Relaxed structures: RuRh2Pt6

Films of RuRh2Pt6 with (010) faces were cut to different thicknesses. Each has the bulk's composition, and bare surfaces. Indices refer to the conventional cell of the ordered crystal (C2/m). The in-plane lattice was held at the bulk's, and all atoms relaxed.

The (010) surface of RuRh2Pt6 (C2/m), 3.9 Å film, relaxed in r2SCAN:
18
Lattice="8.2467 -0.0009 0 -2.7611 8.2575 0 0 0 14.9354" pbc="T T F"
Pt 1.365 1.403 6.465
Pt 6.866 1.427 6.493
Pt -1.38 6.829 6.493
Pt 4.12 6.853 6.465
Rh 4.12 1.497 6.561
Pt 1.383 4.113 6.645
Pt 4.102 4.144 6.645
Rh 1.366 6.76 6.561
Ru -1.381 4.129 6.745
Ru 0 0 8.19
Pt 5.483 0.015 8.29
Pt 0.003 8.242 8.29
Rh 2.747 2.631 8.374
Pt 0.001 2.7 8.442
Rh 2.739 5.625 8.374
Pt 5.485 5.556 8.442
Pt 5.501 2.725 8.47
Pt -0.015 5.532 8.47

The (010) surface of RuRh2Pt6 (C2/m), 3.9 Å film, relaxed in PBEsol:
18
Lattice="8.2028 0.0001 0 -2.7454 8.2125 0 0 0 14.9354" pbc="T T F"
Pt 1.365 1.388 6.492
Pt 6.828 1.401 6.516
Pt -1.371 6.812 6.516
Pt 4.093 6.824 6.492
Rh 4.103 1.437 6.583
Pt 1.363 4.103 6.61
Pt 4.094 4.11 6.61
Rh 1.354 6.776 6.583
Ru -1.373 4.106 6.709
Ru 0 0 8.227
Pt 5.467 0.003 8.325
Pt -0.009 8.209 8.325
Pt 0.002 2.706 8.42
Rh 2.727 2.67 8.353
Pt 5.466 2.718 8.443
Pt -0.008 5.495 8.443
Rh 2.731 5.543 8.353
Pt 5.456 5.507 8.42

The (010) surface of RuRh2Pt6 (C2/m), 5.8 Å film, relaxed in r2SCAN:
27
Lattice="8.2467 -0.0009 0 -2.7611 8.2575 0 0 0 16.8708" pbc="T T F"
Pt 1.373 1.363 6.534
Pt 4.113 6.894 6.534
Rh 4.116 1.373 6.588
Pt 6.872 1.396 6.552
Ru -1.381 4.129 6.62
Pt 1.379 4.136 6.563
Pt 4.107 4.121 6.563
Pt -1.386 6.861 6.552
Rh 1.37 6.884 6.588
Ru 0 0 8.435
Pt 2.75 0.005 8.435
Rh 2.755 2.729 8.435
Pt -0.006 2.76 8.435
Pt 5.483 2.755 8.435
Pt 0.002 5.501 8.435
Rh 2.731 5.528 8.435
Pt 5.492 5.496 8.435
Pt 2.736 8.251 8.435
Pt 1.373 1.363 10.336
Rh 4.116 1.373 10.283
Pt 6.872 1.396 10.319
Ru -1.381 4.129 10.25
Pt 1.379 4.136 10.308
Pt 4.107 4.121 10.308
Pt -1.386 6.861 10.319
Rh 1.37 6.884 10.283
Pt 4.113 6.894 10.336

The (010) surface of RuRh2Pt6 (C2/m), 5.8 Å film, relaxed in PBEsol:
27
Lattice="8.2028 0.0001 0 -2.7454 8.2125 0 0 0 16.8708" pbc="T T F"
Pt 1.368 1.359 6.546
Pt 4.09 6.853 6.546
Rh 4.097 1.367 6.597
Pt 6.834 1.386 6.561
Ru -1.373 4.106 6.624
Pt 1.368 4.115 6.567
Pt 4.089 4.098 6.567
Pt -1.376 6.827 6.561
Rh 1.36 6.846 6.597
Ru 0 0 8.435
Pt 2.736 0.011 8.435
Pt -0.005 2.742 8.435
Rh 2.739 2.723 8.435
Pt 5.456 2.742 8.435
Pt 0.001 5.471 8.435
Rh 2.718 5.49 8.435
Pt 5.462 5.47 8.435
Pt 2.722 8.202 8.435
Ru -1.373 4.106 10.247
Pt 1.368 1.359 10.325
Rh 4.097 1.367 10.274
Pt 6.834 1.386 10.31
Pt 1.368 4.115 10.303
Pt 4.089 4.098 10.303
Pt -1.376 6.827 10.31
Rh 1.36 6.846 10.274
Pt 4.09 6.853 10.325

The (010) surface of RuRh2Pt6 (C2/m), 7.7 Å film, relaxed in r2SCAN:
36
Lattice="8.2467 -0.0009 0 -2.7611 8.2575 0 0 0 18.8062" pbc="T T F"
Pt 1.385 1.37 6.51
Pt 6.863 1.395 6.548
Pt 1.351 4.115 6.522
Pt 4.135 4.141 6.522
Pt -1.377 6.862 6.548
Pt 4.1 6.886 6.51
Rh 4.109 1.388 6.603
Ru -1.381 4.129 6.65
Rh 1.377 6.868 6.603
Ru 0 0 8.394
Pt 2.752 0.017 8.436
Pt -0.009 2.747 8.441
Rh 2.758 2.765 8.424
Rh 2.727 5.491 8.424
Pt 5.495 5.51 8.441
Pt 2.734 8.24 8.436
Pt 5.477 2.765 8.461
Pt 0.009 5.492 8.461
Pt 1.39 1.363 10.345
Pt 4.096 6.894 10.345
Rh 4.108 1.362 10.382
Pt 6.875 1.381 10.366
Ru -1.381 4.129 10.413
Pt 1.371 4.146 10.37
Pt 4.114 4.111 10.37
Pt -1.39 6.875 10.366
Rh 1.378 6.894 10.382
Ru 0 0 12.157
Rh 2.758 2.739 12.203
Rh 2.728 5.517 12.203
Pt 5.515 0.012 12.284
Pt 0.003 2.733 12.258
Pt 5.481 2.758 12.296
Pt 0.005 5.499 12.296
Pt 5.482 5.523 12.258
Pt -0.029 8.244 12.284

The (010) surface of RuRh2Pt6 (C2/m), 7.7 Å film, relaxed in PBEsol:
36
Lattice="8.2028 0.0001 0 -2.7454 8.2125 0 0 0 18.8062" pbc="T T F"
Pt 1.377 1.366 6.532
Pt 1.348 4.097 6.54
Pt 4.11 4.116 6.54
Pt 4.08 6.847 6.532
Rh 4.091 1.38 6.614
Pt 6.827 1.385 6.56
Pt -1.37 6.828 6.56
Rh 1.367 6.832 6.614
Ru -1.373 4.106 6.652
Ru 0 0 8.404
Pt 2.737 0.017 8.44
Pt -0.009 2.732 8.445
Rh 2.743 2.749 8.43
Rh 2.714 5.463 8.43
Pt 5.466 5.481 8.445
Pt 2.72 8.196 8.44
Pt 5.449 2.75 8.461
Pt 0.008 5.463 8.461
Pt 1.381 1.357 10.346
Pt 4.077 6.856 10.346
Rh 4.087 1.357 10.377
Pt 6.839 1.374 10.362
Ru -1.373 4.106 10.402
Pt 1.365 4.123 10.366
Pt 4.093 4.089 10.366
Pt -1.381 6.838 10.362
Rh 1.37 6.856 10.377
Ru 0 0 12.155
Pt 0.003 2.722 12.246
Rh 2.739 2.726 12.192
Rh 2.718 5.486 12.192
Pt 5.454 5.491 12.246
Pt 5.482 0.009 12.266
Pt 5.453 2.74 12.274
Pt 0.004 5.472 12.274
Pt -0.025 8.203 12.266
